Relaxed structures: CeRhAs

Films of CeRhAs with (010) faces were cut to different thicknesses. Each has the bulk's composition, and bare surfaces. The in-plane lattice was held at the bulk's, and all atoms relaxed.

CeRhAs (Pnma), relaxed in LDA (VASP):
{"group": "Pnma", "cell": {"a": 7.235, "b": 4.316, "c": 7.237}, "sites": [["As", "4c", 0.2057, 0.25, 0.0898], ["Ce", "4c", 0.0108, 0.25, 0.7191], ["Rh", "4c", 0.2384, 0.75, 0.9271]]}

The (010) surface of CeRhAs (Pnma), 4.3 Å film, relaxed in LDA (VASP):
12
Lattice="7.2335 0 0 0 7.2414 0 0 0 15.1558" pbc="T T F"
As 4.407 2.58 6.254
As 6.444 6.201 6.254
Ce 1.478 3.292 6.662
Ce 2.139 6.912 6.662
Rh 6.83 1.817 6.797
Rh 4.02 5.437 6.797
Rh 3.213 1.804 8.358
Rh 0.404 5.425 8.358
Ce 5.095 0.329 8.493
Ce 5.755 3.95 8.493
As 0.79 1.04 8.901
As 2.827 4.661 8.901

The (010) surface of CeRhAs (Pnma), 6.5 Å film, relaxed in LDA (VASP):
18
Lattice="7.2335 0 0 0 7.2414 0 0 0 17.3116" pbc="T T F"
As 4.191 2.249 6.397
As 6.659 5.869 6.397
Ce 1.267 3.414 6.544
Ce 2.35 7.034 6.544
Rh 6.74 1.836 6.718
Rh 4.11 5.457 6.718
Ce 5.287 0.154 8.656
As 0.833 1.073 8.656
Rh 3.082 2.016 8.656
Ce 5.563 3.775 8.656
As 2.784 4.694 8.656
Rh 0.535 5.636 8.656
Rh 6.74 1.836 10.594
Rh 4.11 5.457 10.594
Ce 1.267 3.414 10.767
Ce 2.35 7.034 10.767
As 4.191 2.249 10.915
As 6.659 5.869 10.915

The (010) surface of CeRhAs (Pnma), 8.6 Å film, relaxed in LDA (VASP):
24
Lattice="7.2335 0 0 0 7.2414 0 0 0 19.4674" pbc="T T F"
As 4.192 2.323 6.316
As 6.658 5.944 6.316
Ce 1.394 3.518 6.636
Ce 2.223 7.139 6.636
Rh 6.742 1.909 6.703
Rh 4.108 5.53 6.703
Ce 5.23 0.189 8.521
Ce 5.621 3.81 8.521
Rh 3.136 1.942 8.588
Rh 0.481 5.563 8.588
As 0.746 1.357 8.745
As 2.87 4.978 8.745
As 4.363 2.264 10.723
As 6.487 5.884 10.723
Rh 6.752 1.679 10.88
Ce 1.613 3.431 10.946
Rh 4.098 5.3 10.88
Ce 2.004 7.052 10.946
Ce 5.011 0.103 12.831
Rh 3.125 1.712 12.764
Ce 5.84 3.723 12.831
Rh 0.492 5.332 12.764
As 0.576 1.297 13.152
As 3.041 4.918 13.152
